Orthorhombic Au8Ag3Al2 from first principles

The starting structure is a calculated one from the Alexandria database (agm005627721).

Method
Our DFT code relaxed the cell in r2SCAN, with our DFT code's soft PAW datasets, plane waves to 500 eV, Gaussian smearing of 0.1 eV. That geometry also served for the hybrid HSE12 (our DFT code). A copy was also relaxed with PBEsol (our DFT code) and the machine-learned potential MACE-MPA-0.

Computing times, on virtual CPUs of a shared Intel Xeon server
Method | k-points | One run
r2SCAN (our DFT code) | 5×5×7 | 1.7 min on 4 CPUs
r2SCAN (VASP) | 5×5×7 | not given
PBEsol (our DFT code) | 5×5×7 | 1.9 min on 6 CPUs
r2SCAN+SOC (our DFT code) | 5×5×7 | 3.9 min on 4 CPUs
TM (VASP) | 5×5×7 | not given
HSE06 (our DFT code) | 5×5×7 | 3.5 min on 12 CPUs
HSE12 (our DFT code) | 5×5×7 | 3 min on 12 CPUs
MACE-MPA-0 | n/a | under 1 s on 1 CPU
One run is the wall time to compute the 13-atom cell from scratch, at fixed geometry with those k-points, plus any analysis of its bands, orbitals and charges, which differs between methods.

HSE12 tends to make a metal's bands too wide and its moments too large, so a GGA is often nearer to measurement. HSE12 is a refit of the screened hybrid HSE06, with more exact exchange. The density of states is a broadened average over interpolated bands, and can be 20% or more from the value at the Fermi level itself.

Structure
The crystal is orthorhombic (Cmmm). Its primitive cell in extended XYZ format, in Å:
13
Lattice="-3.7783 0 -7.5802 -3.7228 0 7.6077 0 4.2123 0" pbc="T T T"
Al -3.765 0 -3.948
Al -3.736 0 3.975
Ag 0 0 0
Ag -5.296 2.106 0.019
Ag -2.205 2.106 0.008
Au -5.52 0 -1.972
Au -1.981 0 2
Au -5.506 0 2.013
Au -1.995 0 -1.985
Au -3.771 2.106 -5.497
Au -3.73 2.106 5.525
Au -3.76 2.106 -2.433
Au -3.742 2.106 2.461

Properties
Property | Method and value
Formation energy (eV/atom) | r2SCAN gives −0.149, PBEsol gives −0.129, MACE-MPA-0 gives −0.143
Volume per atom (Å³) | r2SCAN gives 18.46, PBEsol gives 17.88, MACE-MPA-0 gives 19.05
Bulk modulus (GPa) | MACE-MPA-0 gives 70
Density of states within 0.4 eV of E_F (states/eV per atom) | r2SCAN gives 0.30, PBEsol gives 0.30, HSE12 gives 0.25
Highest phonon at Γ (cm⁻¹) | PBEsol gives 323, MACE-MPA-0 gives 278

It has no band gap in r2SCAN. It has none in HSE06 or HSE12 either. The force field EAM has no result, as it relaxes the parent to another structure.

Stability
At 0 K, PBEsol finds no imaginary vibration at the zone centre.